Crystal record: Ca4BiTe2I (I4/mmm)

The starting structure is a calculated one from the Alexandria database (agm004850969).

The geometry is from r2SCAN (our DFT code, 500 eV cutoff) under symmetry constraints. Values from the hybrid HSE06 (VASP), PBEsol (our DFT code) and r2SCAN+D4+SOC (our DFT code) follow a separate relaxation.

Computing times, on virtual CPUs of a shared AMD EPYC server
Method | k-points | One run
r2SCAN (our DFT code) | 6×6×6 | 75 s on 1 CPU
PBEsol (our DFT code) | 6×6×6 | 53 s on 1 CPU
r2SCAN+D4+SOC (our DFT code) | 6×6×6 | 2.1 min on 2 CPUs
TPSSh (VASP) | 3×3×3 | not given
HSE06 (VASP) | 3×3×3 | not given
One run is the wall time to compute the 8-atom cell from scratch, at fixed geometry with those k-points, plus any analysis of its bands, orbitals and charges, which differs between methods. Semilocal runs correct the energies, forces and stresses of TPSSh (VASP) and HSE06 (VASP) for a coarse k-mesh, and a single run's time leaves them out.

The formation energy's elemental references include the I2 molecule. The HSE06 k-mesh is coarse, which can put its gap about 0.05 eV off.

The crystal is tetragonal, I4/mmm (No. 139), with a = 6.416 Å, c = 13.037 Å. Its sites are Ca 4c (0, 1/2, 0), 4e (0, 0, 0.2357); Te 4d (0, 1/2, 1/4); I 2b (0, 0, 1/2); Bi 2a (0, 0, 0).

Band gap (eV): r2SCAN gives 1.39, HSE06 gives 1.76, PBEsol gives 0.88, r2SCAN+D4+SOC gives 0.98
Formation energy (eV/atom): r2SCAN gives −1.666, HSE06 gives −1.566, PBEsol gives −1.451
Volume per atom (Å³): r2SCAN gives 33.54, HSE06 gives 33.69, PBEsol gives 32.12, r2SCAN+D4+SOC gives 33.01
Mean static permittivity: r2SCAN gives 12.6
Bulk modulus (GPa): PBEsol gives 35
Harmonic-mean electron mass (m_e): HSE06 gives 0.334
Harmonic-mean hole mass (m_e): r2SCAN gives 0.46, HSE06 gives 0.44, PBEsol gives 0.36
Mean electronic permittivity: r2SCAN gives 6.60

In r2SCAN the gap is direct; the valence edge is mainly Bi p and Te p; the conduction edge is mainly Ca d. HLE16 in the program VASP disagrees on the harmonic-mean electron mass, giving 0.521 m_e. AFQMC in our DFT code has no result, as its inner shells' bands lie among the outer ones, which alone are walked.

At 0 K, r2SCAN finds no imaginary vibration at the zone centre.